Relaxed structures: CaRh2

In CaRh2, every Rh atom was replaced by Pd, Ir or Pt. Each began in the structure of CaRh2, and the atoms and the lattice relaxed within its symmetry.

CaRh2 (Fd-3m), relaxed in LDA (GPAW):
{"group": "Fd-3m", "origin": 2, "cell": {"a": 7.393}, "sites": [["Ca", "8b", 0.125, 0.125, 0.625], ["Rh", "16c", 0, 0, 0]]}

CaRh2 (Fd-3m), relaxed in BLYP (SIESTA):
{"group": "Fd-3m", "origin": 2, "cell": {"a": 7.687}, "sites": [["Ca", "8b", 0.125, 0.125, 0.625], ["Rh", "16c", 0, 0, 0]]}

CaIr2 (Fd-3m), relaxed in r2SCAN (VASP):
{"group": "Fd-3m", "origin": 2, "cell": {"a": 7.541}, "sites": [["Ca", "8b", 0.125, 0.125, 0.625], ["Ir", "16c", 0, 0, 0]]}

CaIr2 (Fd-3m), relaxed in r2SCAN+rVV10 (VASP):
{"group": "Fd-3m", "origin": 2, "cell": {"a": 7.523}, "sites": [["Ca", "8b", 0.125, 0.125, 0.625], ["Ir", "16c", 0, 0, 0]]}

CaPt2 (Fd-3m), relaxed in LDA (GPAW):
{"group": "Fd-3m", "origin": 2, "cell": {"a": 7.536}, "sites": [["Ca", "8b", 0.125, 0.125, 0.625], ["Pt", "16c", 0, 0, 0]]}

CaPt2 (Fd-3m), relaxed in r2SCAN+rVV10 (VASP):
{"group": "Fd-3m", "origin": 2, "cell": {"a": 7.638}, "sites": [["Ca", "8b", 0.125, 0.125, 0.625], ["Pt", "16c", 0, 0, 0]]}

CaPt2 (Fd-3m), relaxed in BLYP (SIESTA):
{"group": "Fd-3m", "origin": 2, "cell": {"a": 7.845}, "sites": [["Ca", "8b", 0.125, 0.125, 0.625], ["Pt", "16c", 0, 0, 0]]}

CaPt2 (Fd-3m), held on the lattice of CaRh2, relaxed in r2SCAN (VASP):
{"group": "Fd-3m", "origin": 2, "cell": {"a": 7.512}, "sites": [["Ca", "8b", 0.125, 0.125, 0.625], ["Pt", "16c", 0, 0, 0]]}

CaPt2 (Fd-3m), held on the lattice of CaRh2, relaxed in PBEsol (VASP):
{"group": "Fd-3m", "origin": 2, "cell": {"a": 7.452}, "sites": [["Ca", "8b", 0.125, 0.125, 0.625], ["Pt", "16c", 0, 0, 0]]}

CaPt2 (Fd-3m), held on the lattice of CaRh2, relaxed in LDA (GPAW):
{"group": "Fd-3m", "origin": 2, "cell": {"a": 7.393}, "sites": [["Ca", "8b", 0.125, 0.125, 0.625], ["Pt", "16c", 0, 0, 0]]}

CaPt2 (Fd-3m), held on the lattice of CaRh2, relaxed in r2SCAN+rVV10 (VASP):
{"group": "Fd-3m", "origin": 2, "cell": {"a": 7.486}, "sites": [["Ca", "8b", 0.125, 0.125, 0.625], ["Pt", "16c", 0, 0, 0]]}
